Relaxed structures: TiTaGe2

Films of TiTaGe2 with (010) faces were cut to different thicknesses. Each has the bulk's composition, and bare surfaces. Indices refer to the conventional cell of the ordered crystal (Amm2). On the hexagonal axes of the simpler crystal in which Ti and Ta aren't told apart, (010) is of the type {11-20}. The in-plane lattice was held at the bulk's, and all atoms relaxed.

TiTaGe2 (Amm2), relaxed in PBE (GPAW):
{"group": "Amm2", "cell": {"a": 8.488, "b": 3.032, "c": 5.192}, "sites": [["Ge", "4c", 0.2542, 0, 0.6333], ["Ta", "2a", 0, 0, 0.9681], ["Ti", "2b", 0.5, 0, 0.9683]]}

The (010) surface of TiTaGe2 (Amm2), 4.5 Å film, relaxed in PBE (GPAW):
12
Lattice="5.1917 0 0 0 8.4874 0 0 0 16.0311" pbc="T T F"
Ge 4.465 2.156 6.602
Ge 4.465 6.331 6.602
Ti 2.878 4.244 6.725
Ta 2.866 0 6.756
Ta 0.123 0 8.016
Ge 1.813 2.173 8.016
Ti 0.083 4.244 8.016
Ge 1.813 6.315 8.016
Ta 2.866 0 9.276
Ti 2.878 4.244 9.306
Ge 4.465 2.156 9.429
Ge 4.465 6.331 9.429

The (010) surface of TiTaGe2 (Amm2), 6.1 Å film, relaxed in PBE (GPAW):
16
Lattice="5.1917 0 0 0 8.4874 0 0 0 17.5466" pbc="T T F"
Ge 4.496 2.158 6.628
Ti 2.941 4.244 6.573
Ge 4.496 6.329 6.628
Ta 2.91 0 6.785
Ge 1.776 2.197 7.685
Ge 1.776 6.29 7.685
Ta 0.183 0 8.022
Ti 0.079 4.244 8.08
Ta 2.779 0 9.524
Ti 2.675 4.244 9.467
Ge 4.372 2.197 9.861
Ge 4.372 6.29 9.861
Ta 0.314 0 10.762
Ge 1.9 2.158 10.919
Ge 1.9 6.329 10.919
Ti 0.345 4.244 10.974

The (010) surface of TiTaGe2 (Amm2), 7.6 Å film, relaxed in PBE (GPAW):
20
Lattice="5.1917 0 0 0 8.4874 0 0 0 19.0622" pbc="T T F"
Ge 4.524 2.153 6.549
Ge 4.524 6.335 6.549
Ta 2.979 0 6.744
Ti 2.941 4.244 6.684
Ge 1.833 2.16 7.821
Ge 1.833 6.328 7.821
Ta 0.143 0 8.031
Ti 0.118 4.244 8.024
Ta 2.667 0 9.531
Ge 4.347 2.155 9.531
Ti 2.684 4.244 9.531
Ge 4.347 6.332 9.531
Ta 0.143 0 11.031
Ti 0.118 4.244 11.038
Ge 1.833 2.16 11.241
Ge 1.833 6.328 11.241
Ta 2.979 0 12.318
Ti 2.941 4.244 12.378
Ge 4.524 2.153 12.513
Ge 4.524 6.335 12.513

The (010) surface of TiTaGe2 (Amm2), 9.1 Å film, relaxed in PBE (GPAW):
24
Lattice="5.1917 0 0 0 8.4874 0 0 0 20.5777" pbc="T T F"
Ge 4.518 2.15 6.57
Ge 4.518 6.337 6.57
Ti 2.958 4.244 6.669
Ta 2.96 0 6.77
Ge 1.805 2.166 7.784
Ge 1.805 6.322 7.784
Ta 0.149 0 8.027
Ti 0.113 4.244 8.066
Ta 2.706 0 9.509
Ti 2.729 4.244 9.472
Ge 4.459 2.152 9.631
Ge 4.459 6.336 9.631
Ge 1.863 2.152 10.947
Ge 1.863 6.336 10.947
Ta 0.11 0 11.069
Ti 0.133 4.244 11.105
Ti 2.709 4.244 12.511
Ta 2.745 0 12.551
Ge 4.401 2.166 12.793
Ge 4.401 6.322 12.793
Ta 0.364 0 13.807
Ti 0.363 4.244 13.908
Ge 1.922 2.15 14.008
Ge 1.922 6.337 14.008
